Relaxed structures: AuAsS

Biaxial strain was applied to AuAsS in the (001) plane. Positive strain is tensile. Indices refer to the conventional cell of the ordered crystal (Pca21). The atoms and the rest of the lattice relaxed, so that the only stress is the imposed one.

AuAsS (Pca21), relaxed in HSE06+D3 (VASP):
{"group": "Pca2_1", "cell": {"a": 8.032, "b": 5.801, "c": 5.642}, "sites": [["As", "4a", 0.0972, 0.8625, 0.5988], ["Au", "4a", 0.003, 0.7486, 0.0002], ["S", "4a", 0.0837, 0.3587, 0.895]]}

AuAsS (Pca21), relaxed in rev-vdW-DF2 (VASP):
{"group": "Pca2_1", "cell": {"a": 7.846, "b": 5.87, "c": 5.711}, "sites": [["As", "4a", 0.1022, 0.8605, 0.5975], ["Au", "4a", 0.0032, 0.7496, 0.0004], ["S", "4a", 0.0909, 0.3591, 0.896]]}

AuAsS (Pca21), relaxed in r2SCAN+D3(BJ) (VASP):
{"group": "Pca2_1", "cell": {"a": 7.953, "b": 5.816, "c": 5.658}, "sites": [["As", "4a", 0.0988, 0.8606, 0.5982], ["Au", "4a", 0.0018, 0.7504, 0.9996], ["S", "4a", 0.0868, 0.3593, 0.8962]]}

AuAsS (Pca21), -1.5% biaxial strain in the (001) plane, relaxed in HSE06+D3 (VASP):
{"group": "Pca2_1", "cell": {"a": 7.915, "b": 5.713, "c": 5.67}, "sites": [["As", "4a", 0.0991, 0.8604, 0.5997], ["Au", "4a", 0.0034, 0.748, 0.0003], ["S", "4a", 0.0863, 0.357, 0.894]]}

AuAsS (Pca21), -1.5% biaxial strain in the (001) plane, relaxed in rev-vdW-DF2 (VASP):
{"group": "Pca2_1", "cell": {"a": 7.726, "b": 5.782, "c": 5.753}, "sites": [["As", "4a", 0.104, 0.8586, 0.5988], ["Au", "4a", 0.0036, 0.7492, 0.0004], ["S", "4a", 0.0931, 0.3574, 0.8948]]}

AuAsS (Pca21), -1.5% biaxial strain in the (001) plane, relaxed in r2SCAN+D3(BJ) (VASP):
{"group": "Pca2_1", "cell": {"a": 7.834, "b": 5.729, "c": 5.692}, "sites": [["As", "4a", 0.1006, 0.8587, 0.5992], ["Au", "4a", 0.0023, 0.7498, 0.9997], ["S", "4a", 0.0891, 0.3576, 0.8951]]}

AuAsS (Pca21), +1.5% biaxial strain in the (001) plane, relaxed in HSE06+D3 (VASP):
{"group": "Pca2_1", "cell": {"a": 8.156, "b": 5.887, "c": 5.616}, "sites": [["As", "4a", 0.0953, 0.8642, 0.598], ["Au", "4a", 0.0024, 0.7492, 0.0001], ["S", "4a", 0.0811, 0.36, 0.8959]]}

AuAsS (Pca21), +1.5% biaxial strain in the (001) plane, relaxed in rev-vdW-DF2 (VASP):
{"group": "Pca2_1", "cell": {"a": 7.962, "b": 5.958, "c": 5.675}, "sites": [["As", "4a", 0.1004, 0.8622, 0.5964], ["Au", "4a", 0.0029, 0.7502, 0.0005], ["S", "4a", 0.0886, 0.3604, 0.8971]]}

AuAsS (Pca21), +1.5% biaxial strain in the (001) plane, relaxed in r2SCAN+D3(BJ) (VASP):
{"group": "Pca2_1", "cell": {"a": 8.073, "b": 5.903, "c": 5.627}, "sites": [["As", "4a", 0.0971, 0.8624, 0.5973], ["Au", "4a", 0.0015, 0.751, 0.9996], ["S", "4a", 0.0844, 0.3605, 0.8971]]}

AuAsS (Pca21), +3% biaxial strain in the (001) plane, relaxed in HSE06+D3 (VASP):
{"group": "Pca2_1", "cell": {"a": 8.277, "b": 5.974, "c": 5.593}, "sites": [["As", "4a", 0.0935, 0.8658, 0.5973], ["Au", "4a", 0.002, 0.7499, 0], ["S", "4a", 0.0785, 0.361, 0.8967]]}

AuAsS (Pca21), +3% biaxial strain in the (001) plane, relaxed in rev-vdW-DF2 (VASP):
{"group": "Pca2_1", "cell": {"a": 8.079, "b": 6.046, "c": 5.643}, "sites": [["As", "4a", 0.0986, 0.8637, 0.5955], ["Au", "4a", 0.0025, 0.7509, 0.0005], ["S", "4a", 0.0863, 0.3615, 0.8981]]}

AuAsS (Pca21), +3% biaxial strain in the (001) plane, relaxed in r2SCAN+D3(BJ) (VASP):
{"group": "Pca2_1", "cell": {"a": 8.192, "b": 5.99, "c": 5.599}, "sites": [["As", "4a", 0.0953, 0.8639, 0.5965], ["Au", "4a", 0.0012, 0.7518, 0.9996], ["S", "4a", 0.082, 0.3614, 0.8979]]}

AuAsS (Pca21), +3% biaxial strain in the (001) plane, other dimensions held, relaxed in HSE06+D3 (VASP):
{"group": "Pca2_1", "cell": {"a": 8.277, "b": 5.974, "c": 5.641}, "sites": [["As", "4a", 0.093, 0.8658, 0.5989], ["Au", "4a", 0.0019, 0.7501, 0.9997], ["S", "4a", 0.0766, 0.3609, 0.8954]]}

AuAsS (Pca21), +3% biaxial strain in the (001) plane, other dimensions held, relaxed in rev-vdW-DF2 (VASP):
{"group": "Pca2_1", "cell": {"a": 8.079, "b": 6.046, "c": 5.712}, "sites": [["As", "4a", 0.098, 0.8638, 0.5977], ["Au", "4a", 0.0026, 0.7512, 0.0001], ["S", "4a", 0.0835, 0.3613, 0.8962]]}

AuAsS (Pca21), +3% biaxial strain in the (001) plane, other dimensions held, relaxed in r2SCAN+D3(BJ) (VASP):
{"group": "Pca2_1", "cell": {"a": 8.192, "b": 5.99, "c": 5.658}, "sites": [["As", "4a", 0.0947, 0.8639, 0.5984], ["Au", "4a", 0.0011, 0.752, 0.9993], ["S", "4a", 0.0797, 0.3613, 0.8963]]}
